Relaxed structures: K3P

Shear strain was applied to K3P between [1-100] and [0001]. The strain is the decrease of the right angle between them, in hundredths of a radian. Only the atoms relaxed in the strained cells.

K3P (P63/mmc), +1.8% shear strain between [1-100] and [0001], relaxed in PBE (GPAW):
{"group": "C2/m", "cell": {"a": 9.901, "b": 5.716, "c": 10.106, "beta": 91.03}, "sites": [["K", "4i", 0, 0, 0.25], ["K", "4i", 0.1656, 0.5, 0.9214], ["K", "4i", 0.1677, 0.5, 0.5786], ["P", "4i", 0.1668, 0.5, 0.25]]}

K3P (P63/mmc), +3.6% shear strain between [1-100] and [0001], relaxed in PBE (GPAW):
{"group": "C2/m", "cell": {"a": 9.902, "b": 5.716, "c": 10.107, "beta": 92.06}, "sites": [["K", "4i", 0.0001, 0, 0.25], ["K", "4i", 0.1644, 0.5, 0.9215], ["K", "4i", 0.1687, 0.5, 0.5785], ["P", "4i", 0.167, 0.5, 0.25]]}

K3P (P63/mmc), +5.4% shear strain between [1-100] and [0001], relaxed in PBE (GPAW):
{"group": "C2/m", "cell": {"a": 9.904, "b": 5.716, "c": 10.109, "beta": 93.09}, "sites": [["K", "4i", 0.0003, 0, 0.25], ["K", "4i", 0.1633, 0.5, 0.9215], ["K", "4i", 0.1696, 0.5, 0.5785], ["P", "4i", 0.1675, 0.5, 0.25]]}
